Computed properties of TiAgGa2 (P4/mmm)

This crystal was modelled from TiAgAl2 (P4/mmm; itself made from TiAl3 by substitution) by replacing Al by Ga.

Method
VASP relaxed the cell in PBEsol, with PBE PAW potentials (Ti_sv, Ga_d, Ag), a 450 eV cutoff, Gaussian smearing of 0.1 eV. A copy was also relaxed with the machine-learned potential PET-OMat-S.

Computing times, on virtual CPUs of a shared server
Method | k-points | One run
PBEsol (VASP) | 10×10×10 | 65 s on 1 CPU
PET-OMat-S | n/a | 1.5 s on 1 CPU
One run is the wall time to compute the 4-atom cell from scratch, at fixed geometry with those k-points, plus any analysis of its bands, orbitals and charges, which differs between methods.

The plasma energy is the unscreened one, from the bands' slopes on the Fermi surface, which was sampled on a fine grid of its own, and not on the k-mesh. It is not the plasmon's energy, which is shifted by transitions between bands. Among metals that have been measured, Drude fits to optical data mostly come within 10% of such values for simple and noble metals. They are up to about 40% lower for transition metals and their compounds, and lower still for strongly correlated ones. The mean over directions is a root mean square. The product ρλ of resistivity and mean free path follows from the Fermi surface alone, which was sampled on a fine grid of its own, and not on the k-mesh. It assumes one mean free path λ for all electrons, and gives neither ρ nor λ by itself. The smaller it is, the less resistivity a thin film's or wire's surfaces add. As a guide to real films it is rough: among metals that have been measured, fits to resistivity against thickness match it for some, and are larger for most, at times tenfold. The mean over directions is a harmonic one, and can be far from the value in any one direction: here the values in the basal plane and along c differ by a factor of up to 1.8.

Structure
The crystal is tetragonal (P4/mmm). Its primitive cell in extended XYZ format, in Å:
4
Lattice="4.0571 0 0 0 4.0571 0 0 0 3.782" pbc="T T T"
Ga 0 2.029 1.891
Ga 2.029 0 1.891
Ti 0 0 0
Ag 2.029 2.029 0

Stability
At 0 K, PET-OMat-S finds no imaginary vibration in a supercell of 32 atoms.

Properties
Formation energy (eV/atom): PBEsol gives −0.332, PET-OMat-S gives −0.281
Volume per atom (Å³): PBEsol gives 15.56, PET-OMat-S gives 16.35
Drude plasma energy (mean over directions), in eV: PBEsol gives 4.55
Resistivity times mean free path, ρλ (mean over directions), in 10⁻¹⁶ Ω m²: PBEsol gives 13.8

It has no band gap in PBEsol, and the states at the Fermi level are mainly Ti d.